Relaxed structures: Pd3Ru2PtSi3

Biaxial strain was applied to Pd3Ru2PtSi3 in the (001) plane. Positive strain is tensile. Indices refer to the conventional cell of the ordered crystal (Amm2). On the hexagonal axes of the simpler crystal in which Pt and Ru aren't told apart, (001) is of the type {11-20}. The atoms and the rest of the lattice relaxed, so that the only stress is the imposed one.

Pd3Ru2PtSi3 (Amm2), relaxed in PBE (CP2K):
{"group": "Amm2", "cell": {"a": 3.759, "b": 10.798, "c": 6.427}, "sites": [["Pd", "2b", 0.5, 0, 0.3945], ["Pd", "4e", 0.5, 0.2073, 0.8183], ["Pt", "2a", 0, 0, 0.7268], ["Ru", "4d", 0, 0.1277, 0.1292], ["Si", "2b", 0.5, 0, 0.0022], ["Si", "4d", 0, 0.17, 0.4907]]}

Pd3Ru2PtSi3 (Amm2), -1% biaxial strain in the (001) plane, relaxed in PBEsol (Quantum ESPRESSO):
{"group": "Amm2", "cell": {"a": 3.65, "b": 10.609, "c": 6.432}, "sites": [["Pd", "2b", 0.5, 0, 0.3951], ["Pd", "4e", 0.5, 0.2067, 0.8172], ["Pt", "2a", 0, 0, 0.7287], ["Ru", "4d", 0, 0.1278, 0.1299], ["Si", "2b", 0.5, 0, 0.0017], ["Si", "4d", 0, 0.169, 0.4901]]}

Pd3Ru2PtSi3 (Amm2), -1% biaxial strain in the (001) plane, relaxed in PBE (CP2K):
{"group": "Amm2", "cell": {"a": 3.723, "b": 10.689, "c": 6.52}, "sites": [["Pd", "2b", 0.5, 0, 0.3942], ["Pd", "4e", 0.5, 0.2076, 0.8202], ["Pt", "2a", 0, 0, 0.7273], ["Ru", "4d", 0, 0.1283, 0.1294], ["Si", "2b", 0.5, 0, 0.0023], ["Si", "4d", 0, 0.1686, 0.4885]]}

Pd3Ru2PtSi3 (Amm2), +1% biaxial strain in the (001) plane, relaxed in PBEsol (Quantum ESPRESSO):
{"group": "Amm2", "cell": {"a": 3.724, "b": 10.824, "c": 6.253}, "sites": [["Pd", "2b", 0.5, 0, 0.3955], ["Pd", "4e", 0.5, 0.2063, 0.8137], ["Pt", "2a", 0, 0, 0.7275], ["Ru", "4d", 0, 0.1266, 0.1295], ["Si", "2b", 0.5, 0, 0.0015], ["Si", "4d", 0, 0.1717, 0.4945]]}

Pd3Ru2PtSi3 (Amm2), +1% biaxial strain in the (001) plane, relaxed in PBE (CP2K):
{"group": "Amm2", "cell": {"a": 3.798, "b": 10.905, "c": 6.339}, "sites": [["Pd", "2b", 0.5, 0, 0.3945], ["Pd", "4e", 0.5, 0.207, 0.8166], ["Pt", "2a", 0, 0, 0.7262], ["Ru", "4d", 0, 0.1271, 0.1291], ["Si", "2b", 0.5, 0, 0.0018], ["Si", "4d", 0, 0.1713, 0.4931]]}

Pd3Ru2PtSi3 (Amm2), +2% biaxial strain in the (001) plane, relaxed in PBEsol (Quantum ESPRESSO):
{"group": "Amm2", "cell": {"a": 3.761, "b": 10.931, "c": 6.17}, "sites": [["Pd", "2b", 0.5, 0, 0.6045], ["Pd", "4e", 0.5, 0.2061, 0.188], ["Pt", "2a", 0, 0, 0.2735], ["Ru", "4d", 0, 0.126, 0.8704], ["Si", "2b", 0.5, 0, 0.9993], ["Si", "4d", 0, 0.1732, 0.503]]}

Pd3Ru2PtSi3 (Amm2), +2% biaxial strain in the (001) plane, relaxed in PBE (CP2K):
{"group": "Amm2", "cell": {"a": 3.835, "b": 11.013, "c": 6.255}, "sites": [["Pd", "2b", 0.5, 0, 0.6056], ["Pd", "4e", 0.5, 0.2066, 0.1852], ["Pt", "2a", 0, 0, 0.2747], ["Ru", "4d", 0, 0.1265, 0.8706], ["Si", "2b", 0.5, 0, 0.9992], ["Si", "4d", 0, 0.1728, 0.5044]]}

Pd3Ru2PtSi3 (Amm2), +2% biaxial strain in the (001) plane, other dimensions held, relaxed in PBEsol (Quantum ESPRESSO):
{"group": "Amm2", "cell": {"a": 3.761, "b": 10.931, "c": 6.339}, "sites": [["Pd", "2b", 0.5, 0, 0.3932], ["Pd", "4e", 0.5, 0.2071, 0.8175], ["Pt", "2a", 0, 0, 0.7259], ["Ru", "4d", 0, 0.1268, 0.129], ["Si", "2b", 0.5, 0, 0.0016], ["Si", "4d", 0, 0.1715, 0.4932]]}

Pd3Ru2PtSi3 (Amm2), +2% biaxial strain in the (001) plane, other dimensions held, relaxed in PBE (CP2K):
{"group": "Amm2", "cell": {"a": 3.835, "b": 11.013, "c": 6.426}, "sites": [["Pd", "2b", 0.5, 0, 0.392], ["Pd", "4e", 0.5, 0.208, 0.821], ["Pt", "2a", 0, 0, 0.7241], ["Ru", "4d", 0, 0.1274, 0.1285], ["Si", "2b", 0.5, 0, 0.002], ["Si", "4d", 0, 0.1711, 0.4914]]}
